Relaxed structures: CaMgZn2Al2

In CaMgZn2Al2, one Zn atom in 12 was replaced by Ga, Ag or Hg. All runs used one cell of 36 atoms, in which the atoms and the lattice relaxed.

CaMgZn2Al2 (P-3m1), relaxed in PBEsol:
{"group": "P-3m1", "cell": {"a": 4.391, "c": 6.969}, "sites": [["Al", "2d", "1/3", "2/3", 0.7174], ["Ca", "1a", 0, 0, 0], ["Mg", "1b", 0, 0, 0.5], ["Zn", "2d", "1/3", "2/3", 0.2819]]}

CaMgZn2Al2 (P-3m1), relaxed in r2SCAN+SOC:
{"group": "P-3m1", "cell": {"a": 4.396, "c": 7.101}, "sites": [["Al", "2d", "1/3", "2/3", 0.712], ["Ca", "1a", 0, 0, 0], ["Mg", "1b", 0, 0, 0.5], ["Zn", "2d", "1/3", "2/3", 0.2865]]}

CaMgZn2Al2 (P-3m1), relaxed in HSE06:
{"group": "P-3m1", "cell": {"a": 4.444, "c": 7.127}, "sites": [["Al", "2d", "1/3", "2/3", 0.7159], ["Ca", "1a", 0, 0, 0], ["Mg", "1b", 0, 0, 0.5], ["Zn", "2d", "1/3", "2/3", 0.2841]]}

Ga substituting for Zn in CaMgZn2Al2 (P-3m1), 1 in 12, relaxed in r2SCAN:
{"group": "P31m", "cell": {"a": 7.621, "c": 14.19}, "sites": [["Al", "1a", 0, 0, 0.1395], ["Al", "1a", 0, 0, 0.6439], ["Al", "2b", "1/3", "2/3", 0.1446], ["Al", "2b", "1/3", "2/3", 0.6426], ["Al", "3c", 0, 0.6646, 0.8559], ["Al", "3c", 0, 0.6663, 0.3568], ["Ca", "3c", 0, 0.333, 0.4994], ["Ca", "3c", 0, 0.3355, 0.001], ["Ga", "1a", 0, 0, 0.8677], ["Mg", "3c", 0, 0.3313, 0.25], ["Mg", "3c", 0, 0.3332, 0.748], ["Zn", "1a", 0, 0, 0.3584], ["Zn", "2b", "1/3", "2/3", 0.3565], ["Zn", "2b", "1/3", "2/3", 0.8571], ["Zn", "3c", 0, 0.6662, 0.642], ["Zn", "3c", 0, 0.6667, 0.1431]]}

Ga substituting for Zn in CaMgZn2Al2 (P-3m1), 1 in 12, relaxed in PBEsol:
{"group": "P31m", "cell": {"a": 7.607, "c": 13.945}, "sites": [["Al", "1a", 0, 0, 0.3585], ["Al", "1a", 0, 0, 0.8638], ["Al", "2b", "1/3", "2/3", 0.3602], ["Al", "2b", "1/3", "2/3", 0.8578], ["Al", "3c", 0, 0.3338, 0.6407], ["Al", "3c", 0, 0.3356, 0.1417], ["Ca", "3c", 0, 0.6641, 0.9992], ["Ca", "3c", 0, 0.6671, 0.5006], ["Ga", "1a", 0, 0, 0.1294], ["Mg", "3c", 0, 0.6669, 0.2518], ["Mg", "3c", 0, 0.669, 0.7501], ["Zn", "1a", 0, 0, 0.6397], ["Zn", "2b", "1/3", "2/3", 0.1407], ["Zn", "2b", "1/3", "2/3", 0.6413], ["Zn", "3c", 0, 0.3333, 0.859], ["Zn", "3c", 0, 0.3338, 0.3597]]}

Ga substituting for Zn in CaMgZn2Al2 (P-3m1), 1 in 12, relaxed in r2SCAN+SOC:
{"group": "P31m", "cell": {"a": 7.62, "c": 14.193}, "sites": [["Al", "1a", 0, 0, 0.3558], ["Al", "1a", 0, 0, 0.8601], ["Al", "2b", "1/3", "2/3", 0.3574], ["Al", "2b", "1/3", "2/3", 0.8555], ["Al", "3c", 0, 0.3337, 0.6432], ["Al", "3c", 0, 0.3355, 0.1441], ["Ca", "3c", 0, 0.6646, 0.9991], ["Ca", "3c", 0, 0.6671, 0.5006], ["Ga", "1a", 0, 0, 0.1326], ["Mg", "3c", 0, 0.6667, 0.252], ["Mg", "3c", 0, 0.6686, 0.75], ["Zn", "1a", 0, 0, 0.6417], ["Zn", "2b", "1/3", "2/3", 0.1429], ["Zn", "2b", "1/3", "2/3", 0.6435], ["Zn", "3c", 0, 0.3334, 0.8568], ["Zn", "3c", 0, 0.3339, 0.3579]]}

Ga substituting for Zn in CaMgZn2Al2 (P-3m1), 1 in 12, relaxed in HSE06:
{"group": "P31m", "cell": {"a": 7.698, "c": 14.251}, "sites": [["Al", "1a", 0, 0, 0.1374], ["Al", "1a", 0, 0, 0.6425], ["Al", "2b", "1/3", "2/3", 0.1429], ["Al", "2b", "1/3", "2/3", 0.6407], ["Al", "3c", 0, 0.6656, 0.8586], ["Al", "3c", 0, 0.6663, 0.3588], ["Ca", "3c", 0, 0.3329, 0.4991], ["Ca", "3c", 0, 0.3355, 0.0012], ["Ga", "1a", 0, 0, 0.8682], ["Mg", "3c", 0, 0.3311, 0.25], ["Mg", "3c", 0, 0.3331, 0.748], ["Zn", "1a", 0, 0, 0.3597], ["Zn", "2b", "1/3", "2/3", 0.3578], ["Zn", "2b", "1/3", "2/3", 0.8583], ["Zn", "3c", 0, 0.6662, 0.6403], ["Zn", "3c", 0, 0.6667, 0.1416]]}

Ag substituting for Zn in CaMgZn2Al2 (P-3m1), 1 in 12, relaxed in r2SCAN:
{"group": "P31m", "cell": {"a": 7.627, "c": 14.239}, "sites": [["Ag", "1a", 0, 0, 0.8443], ["Al", "1a", 0, 0, 0.1457], ["Al", "1a", 0, 0, 0.641], ["Al", "2b", "1/3", "2/3", 0.1449], ["Al", "2b", "1/3", "2/3", 0.6466], ["Al", "3c", 0, 0.6622, 0.855], ["Al", "3c", 0, 0.6667, 0.3563], ["Ca", "3c", 0, 0.3322, 0.0005], ["Ca", "3c", 0, 0.3341, 0.4998], ["Mg", "3c", 0, 0.3337, 0.2507], ["Mg", "3c", 0, 0.3339, 0.75], ["Zn", "1a", 0, 0, 0.3565], ["Zn", "2b", "1/3", "2/3", 0.3574], ["Zn", "2b", "1/3", "2/3", 0.8569], ["Zn", "3c", 0, 0.6668, 0.144], ["Zn", "3c", 0, 0.6669, 0.644]]}

Ag substituting for Zn in CaMgZn2Al2 (P-3m1), 1 in 12, relaxed in PBEsol:
{"group": "P31m", "cell": {"a": 7.616, "c": 13.967}, "sites": [["Ag", "1a", 0, 0, 0.1557], ["Al", "1a", 0, 0, 0.3608], ["Al", "1a", 0, 0, 0.8568], ["Al", "2b", "1/3", "2/3", 0.3561], ["Al", "2b", "1/3", "2/3", 0.8577], ["Al", "3c", 0, 0.3333, 0.6408], ["Al", "3c", 0, 0.337, 0.1417], ["Ca", "3c", 0, 0.6659, 0.5001], ["Ca", "3c", 0, 0.6678, 0.9993], ["Mg", "3c", 0, 0.6653, 0.2499], ["Mg", "3c", 0, 0.6662, 0.7493], ["Zn", "1a", 0, 0, 0.6416], ["Zn", "2b", "1/3", "2/3", 0.141], ["Zn", "2b", "1/3", "2/3", 0.6401], ["Zn", "3c", 0, 0.3332, 0.8584], ["Zn", "3c", 0, 0.3332, 0.3588]]}

Ag substituting for Zn in CaMgZn2Al2 (P-3m1), 1 in 12, relaxed in r2SCAN+SOC:
{"group": "P31m", "cell": {"a": 7.627, "c": 14.235}, "sites": [["Ag", "1a", 0, 0, 0.1556], ["Al", "1a", 0, 0, 0.3586], ["Al", "1a", 0, 0, 0.8542], ["Al", "2b", "1/3", "2/3", 0.3534], ["Al", "2b", "1/3", "2/3", 0.8552], ["Al", "3c", 0, 0.3333, 0.6437], ["Al", "3c", 0, 0.3376, 0.145], ["Ca", "3c", 0, 0.666, 0.5001], ["Ca", "3c", 0, 0.6679, 0.9996], ["Mg", "3c", 0, 0.6661, 0.2499], ["Mg", "3c", 0, 0.6663, 0.7493], ["Zn", "1a", 0, 0, 0.6436], ["Zn", "2b", "1/3", "2/3", 0.1432], ["Zn", "2b", "1/3", "2/3", 0.6426], ["Zn", "3c", 0, 0.3332, 0.3561], ["Zn", "3c", 0, 0.3332, 0.856]]}

Ag substituting for Zn in CaMgZn2Al2 (P-3m1), 1 in 12, relaxed in HSE06:
{"group": "P31m", "cell": {"a": 7.707, "c": 14.283}, "sites": [["Ag", "1a", 0, 0, 0.8425], ["Al", "1a", 0, 0, 0.1438], ["Al", "1a", 0, 0, 0.6386], ["Al", "2b", "1/3", "2/3", 0.143], ["Al", "2b", "1/3", "2/3", 0.6454], ["Al", "3c", 0, 0.6632, 0.8569], ["Al", "3c", 0, 0.6666, 0.3583], ["Ca", "3c", 0, 0.3318, 0.0005], ["Ca", "3c", 0, 0.3342, 0.4998], ["Mg", "3c", 0, 0.3338, 0.2507], ["Mg", "3c", 0, 0.3343, 0.7504], ["Zn", "1a", 0, 0, 0.3574], ["Zn", "2b", "1/3", "2/3", 0.3588], ["Zn", "2b", "1/3", "2/3", 0.8588], ["Zn", "3c", 0, 0.6669, 0.1428], ["Zn", "3c", 0, 0.6671, 0.6427]]}

Hg substituting for Zn in CaMgZn2Al2 (P-3m1), 1 in 12, relaxed in r2SCAN:
{"group": "P31m", "cell": {"a": 7.641, "c": 14.231}, "sites": [["Al", "1a", 0, 0, 0.363], ["Al", "1a", 0, 0, 0.8555], ["Al", "2b", "1/3", "2/3", 0.3558], ["Al", "2b", "1/3", "2/3", 0.8546], ["Al", "3c", 0, 0.3333, 0.6435], ["Al", "3c", 0, 0.3435, 0.1454], ["Ca", "3c", 0, 0.6649, 0.9987], ["Ca", "3c", 0, 0.6651, 0.5006], ["Hg", "1a", 0, 0, 0.1377], ["Mg", "3c", 0, 0.6671, 0.7492], ["Mg", "3c", 0, 0.6687, 0.2524], ["Zn", "1a", 0, 0, 0.6419], ["Zn", "2b", "1/3", "2/3", 0.1433], ["Zn", "2b", "1/3", "2/3", 0.6429], ["Zn", "3c", 0, 0.3333, 0.3575], ["Zn", "3c", 0, 0.3333, 0.8557]]}

Hg substituting for Zn in CaMgZn2Al2 (P-3m1), 1 in 12, relaxed in PBEsol:
{"group": "P31m", "cell": {"a": 7.634, "c": 13.951}, "sites": [["Al", "1a", 0, 0, 0.1412], ["Al", "1a", 0, 0, 0.6337], ["Al", "2b", "1/3", "2/3", 0.1428], ["Al", "2b", "1/3", "2/3", 0.6417], ["Al", "3c", 0, 0.6565, 0.8578], ["Al", "3c", 0, 0.6667, 0.3594], ["Ca", "3c", 0, 0.3353, 0.0013], ["Ca", "3c", 0, 0.3354, 0.4995], ["Hg", "1a", 0, 0, 0.8631], ["Mg", "3c", 0, 0.3315, 0.7478], ["Mg", "3c", 0, 0.3326, 0.2508], ["Zn", "1a", 0, 0, 0.3614], ["Zn", "2b", "1/3", "2/3", 0.3593], ["Zn", "2b", "1/3", "2/3", 0.859], ["Zn", "3c", 0, 0.6667, 0.1418], ["Zn", "3c", 0, 0.6668, 0.6399]]}

Hg substituting for Zn in CaMgZn2Al2 (P-3m1), 1 in 12, relaxed in r2SCAN+SOC:
{"group": "P31m", "cell": {"a": 7.638, "c": 14.229}, "sites": [["Al", "1a", 0, 0, 0.3625], ["Al", "1a", 0, 0, 0.8552], ["Al", "2b", "1/3", "2/3", 0.3556], ["Al", "2b", "1/3", "2/3", 0.8547], ["Al", "3c", 0, 0.3332, 0.6435], ["Al", "3c", 0, 0.3428, 0.1452], ["Ca", "3c", 0, 0.6651, 0.5005], ["Ca", "3c", 0, 0.6654, 0.9988], ["Hg", "1a", 0, 0, 0.1388], ["Mg", "3c", 0, 0.667, 0.7492], ["Mg", "3c", 0, 0.6686, 0.2522], ["Zn", "1a", 0, 0, 0.6416], ["Zn", "2b", "1/3", "2/3", 0.1434], ["Zn", "2b", "1/3", "2/3", 0.6431], ["Zn", "3c", 0, 0.3333, 0.8558], ["Zn", "3c", 0, 0.3334, 0.3577]]}

Hg substituting for Zn in CaMgZn2Al2 (P-3m1), 1 in 12, relaxed in HSE06:
{"group": "P31m", "cell": {"a": 7.721, "c": 14.266}, "sites": [["Al", "1a", 0, 0, 0.364], ["Al", "1a", 0, 0, 0.8572], ["Al", "2b", "1/3", "2/3", 0.3578], ["Al", "2b", "1/3", "2/3", 0.8567], ["Al", "3c", 0, 0.3333, 0.6412], ["Al", "3c", 0, 0.3422, 0.1428], ["Ca", "3c", 0, 0.6653, 0.5004], ["Ca", "3c", 0, 0.6653, 0.9988], ["Hg", "1a", 0, 0, 0.1392], ["Mg", "3c", 0, 0.6669, 0.7491], ["Mg", "3c", 0, 0.6677, 0.2521], ["Zn", "1a", 0, 0, 0.6405], ["Zn", "2b", "1/3", "2/3", 0.1419], ["Zn", "2b", "1/3", "2/3", 0.6415], ["Zn", "3c", 0, 0.3332, 0.3594], ["Zn", "3c", 0, 0.3333, 0.8572]]}
